Relaxed structures: LaLuS3

In LaLuS3, a fraction x of the La atoms was replaced by Sc. Every composition used one cell of 20 atoms with 4 of these sites, and the atoms and the lattice relaxed.

LaLuS3 (Pnma), relaxed in r2SCAN (VASP):
{"group": "Pnma", "cell": {"a": 7.344, "b": 9.875, "c": 6.713}, "sites": [["La", "4c", 0.0918, 0.25, 0.4661], ["Lu", "4a", 0, 0, 0], ["S", "4c", 0.0463, 0.75, 0.1339], ["S", "8d", 0.1883, 0.5661, 0.6798]]}

La3ScLu4S12 (Pm), relaxed in PBEsol (GPAW):
{"group": "Pm", "cell": {"a": 6.512, "b": 9.704, "c": 7.191, "beta": 90.83}, "sites": [["La", "1a", 0.9803, 0, 0.601], ["La", "1b", 0.036, 0.5, 0.403], ["La", "1b", 0.456, 0.5, 0.9082], ["Lu", "2c", 0.0005, 0.2431, 0.0043], ["Lu", "2c", 0.5007, 0.244, 0.5015], ["S", "1a", 0.1822, 0, 0.9574], ["S", "1a", 0.3611, 0, 0.4146], ["S", "1b", 0.6283, 0.5, 0.5468], ["S", "1b", 0.8707, 0.5, 0.0337], ["S", "2c", 0.1687, 0.3065, 0.684], ["S", "2c", 0.3188, 0.3225, 0.1943], ["S", "2c", 0.6648, 0.1694, 0.8298], ["S", "2c", 0.8134, 0.1716, 0.306], ["Sc", "1a", 0.5517, 0, 0.0955]]}

LaScLu2S6 (Pmn21), relaxed in PBEsol (GPAW):
{"group": "Pmn2_1", "cell": {"a": 9.67, "b": 7.07, "c": 6.449}, "sites": [["La", "2a", 0, 0.6537, 0.5307], ["Lu", "4b", 0.249, 0.249, 0.4987], ["S", "2a", 0, 0.297, 0.3214], ["S", "2a", 0, 0.8254, 0.1356], ["S", "4b", 0.166, 0.953, 0.6941], ["S", "4b", 0.1755, 0.4197, 0.8406], ["Sc", "2a", 0, 0.1504, 0.9454]]}

LaSc3Lu4S12 (Pm), relaxed in PBEsol (GPAW):
{"group": "Pm", "cell": {"a": 6.32, "b": 9.694, "c": 6.944, "beta": 90.3}, "sites": [["La", "1b", 0.037, 0.5, 0.3995], ["Lu", "2c", 0.5003, 0.2445, 0.501], ["Lu", "2c", 0.9975, 0.2458, 0.0035], ["S", "1a", 0.1711, 0, 0.9273], ["S", "1a", 0.3296, 0, 0.4234], ["S", "1b", 0.6299, 0.5, 0.571], ["S", "1b", 0.8245, 0.5, 0.0409], ["S", "2c", 0.1839, 0.3284, 0.6986], ["S", "2c", 0.3426, 0.3278, 0.1709], ["S", "2c", 0.6771, 0.1557, 0.8173], ["S", "2c", 0.8372, 0.1647, 0.3288], ["Sc", "1a", 0.5332, 0, 0.0933], ["Sc", "1a", 0.9564, 0, 0.6048], ["Sc", "1b", 0.4412, 0.5, 0.8997]]}

ScLuS3 (Pnma), relaxed in PBEsol (GPAW):
{"group": "Pnma", "cell": {"a": 6.789, "b": 9.772, "c": 6.196}, "sites": [["Lu", "4a", 0, 0, 0], ["S", "4c", 0.069, 0.75, 0.1687], ["S", "8d", 0.179, 0.5919, 0.6686], ["Sc", "4c", 0.1055, 0.25, 0.4512]]}
